Trigonal Cd4Pb2SeS5 from first principles

This crystal was derived from Cd2HgS3 (P3m1; itself made from CdS by substitution) by replacing 16.7% of the S by Se in an ordered pattern, then replacing Hg by Pb.

The geometry is from PBEsol (our DFT code, 420 eV cutoff) under symmetry constraints. Single-point runs followed with the hybrid HSE06@PBE (GPAW). Values from the machine-learned potential MACE-MPA-0+D3(BJ) follow a separate relaxation.

Computing times, on virtual CPUs of a shared Intel Xeon (Granite Rapids) server
Method | k-points | One run
PBEsol (our DFT code) | 7×7×1 | not given
GLLB-SC (GPAW) | 7×7×1 | 2.2 min on 2 CPUs
HSE06@PBE (GPAW) | 4×4×1 | 87 s on 4 CPUs
MACE-MPA-0+D3(BJ) | n/a | under 1 s on 1 CPU
One run is the wall time to compute the 12-atom cell from scratch, at fixed geometry with those k-points, plus any analysis of its bands, orbitals and charges, which differs between methods.

A machine-learned potential finds that this structure, once disturbed, distorts and gains at least 51 meV per atom. The HSE06@PBE k-mesh misses a band edge, which was reached by a step of 0.11 eV along the PBEsol bands. Spin-orbit coupling is left out of the properties listed below, though the crystal holds Pb. The formation energy's elemental references include the S8 molecule. In PBEsol, the valence edge lies off the points of symmetry and was only roughly located, which at times puts the hole mass 10% or more off.

The crystal is trigonal (P3m1). Its primitive cell in extended XYZ format, in Å:
12
Lattice="0 -3.627 2.0941 0 3.627 2.0941 -22.1688 0 0" pbc="T T T"
Se -2.721 0 0
S -6.211 1.209 2.094
S -9.504 -1.209 2.094
S -13.797 0 0
S -18.15 1.209 2.094
S -21.486 -1.209 2.094
Cd -0.054 0 0
Cd -3.66 1.209 2.094
Cd -6.944 -1.209 2.094
Cd -18.931 -1.209 2.094
Pb -10.845 0 0
Pb -15.168 1.209 2.094

Property | PBEsol | HSE06@PBE | MACE-MPA-0+D3(BJ)
Band gap (eV) | 0.91 | 1.51 | n/a
Formation energy (eV/atom) | −0.505 | n/a | −0.547
Volume per atom (Å³) | 28.06 | n/a | 29.00
Harmonic-mean hole mass (m_e) | 1.18 | n/a | n/a

In PBEsol the gap is indirect; the valence edge is mainly S p. GLLB-SC in the program GPAW disagrees on the band gap, giving 2.12 eV.

At 0 K, PBEsol finds it unstable, with imaginary vibration at the zone centre (down to 25i cm⁻¹).